Relaxed structures: Cd4YZn11O16

A second Y atom was put on Zn sites at different distances from the first, in Y-doped CdZn3O4. All runs used one cell of 32 atoms, in which the atoms and the lattice relaxed.

Cd4YZn11O16 (P1), relaxed in PBE:
32
Lattice="6.205 1.6956 -0.0435 -0.0036 6.7956 -0.0019 0.581 -1.7021 10.4059" pbc="T T T"
O 3.499 1.68 0.971
O 3.482 5.116 0.996
O 0.149 1.694 1.189
O 0.106 5.095 1.256
Zn 5.361 1.729 1.674
Zn 5.355 5.052 1.67
Zn 1.921 1.715 2.169
Zn 1.897 5.074 2.192
O 2.056 3.388 3.342
O 2.031 0.003 3.356
O 4.992 1.804 3.664
O 5.008 4.973 3.658
Zn 3.896 3.394 4.208
Y 4.026 6.779 4.308
Zn 0.546 0.068 4.717
Zn 0.583 3.328 4.696
O 0.321 5.093 5.689
O 0.571 1.701 5.831
O 3.653 3.433 6.184
O 3.565 -0.031 6.401
Cd 2.276 5.024 6.921
Cd 2.446 1.776 7.036
Zn 5.369 3.412 7.242
Zn 5.357 6.778 7.355
O 5.486 1.714 8.361
O 5.498 5.075 8.387
O 1.845 5.08 9.081
O 1.886 1.709 9.155
Zn 0.95 0.003 9.566
Zn 0.926 3.389 9.632
Cd 3.941 1.705 9.999
Cd 3.891 5.083 9.955

Cd2YZn5O8 (P1), far pair, relaxed in PBE:
32
Lattice="6.2688 1.728 -0.0615 0.0136 6.8622 0.0032 0.5508 -1.7095 10.533" pbc="T T T"
O 3.528 1.715 1.007
O 3.429 5.164 0.994
O 0.136 1.724 1.196
O 6.332 6.866 1.367
Zn 5.314 5.067 1.731
Zn 5.377 1.82 1.756
Zn 1.928 1.751 2.204
Zn 1.922 5.127 2.334
O 2.051 0.025 3.414
O 2.053 3.41 3.407
O 5.023 1.865 3.719
O 5.016 5.027 3.701
Zn 3.901 3.444 4.274
Y 4.091 6.879 4.344
Zn 0.54 0.085 4.77
Zn 0.558 3.356 4.755
O 6.552 6.879 5.655
O 0.545 1.722 5.895
O 3.675 3.471 6.25
O 3.591 -0.018 6.428
Cd 2.297 5.102 6.905
Cd 2.459 1.785 7.037
Zn 5.386 3.431 7.27
Zn 5.397 6.889 7.366
O 5.57 1.74 8.415
O 5.517 5.15 8.427
O 1.94 5.216 9.139
O 1.992 1.637 9.222
Zn 0.94 0.007 9.677
Y 0.974 3.421 9.797
Cd 4.076 1.712 10.11
Cd 3.948 5.189 10.109

CdZn3O4 (P1), relaxed in PBE:
32
Lattice="6.1789 1.6763 -0.0183 0.0001 6.7042 0.0003 0.6182 -1.6755 10.3149" pbc="T T T"
O 3.469 1.676 0.98
O 3.469 5.029 0.981
O 0.126 1.676 1.22
O 0.126 5.028 1.221
Zn 5.306 1.677 1.763
Zn 5.306 5.028 1.763
Zn 1.919 1.677 2.227
Zn 1.919 5.028 2.227
O 2.026 0 3.347
O 2.025 3.352 3.348
O 4.887 1.676 3.708
O 4.887 5.029 3.708
Zn 3.881 3.352 4.212
Zn 3.88 6.704 4.213
Zn 0.488 0 4.655
Zn 0.487 3.353 4.655
O 0.561 1.676 5.742
O 0.557 5.028 5.74
O 3.696 0 6.195
O 3.697 3.353 6.194
Cd 2.461 5.028 6.85
Cd 2.463 1.676 6.852
Zn 5.407 3.353 7.204
Zn 5.407 6.705 7.204
O 5.521 1.677 8.332
O 5.521 5.029 8.332
O 1.928 1.677 9.003
O 1.928 5.029 9.002
Zn 0.985 0.001 9.531
Zn 0.985 3.353 9.531
Cd 3.948 1.677 9.899
Cd 3.947 5.029 9.898
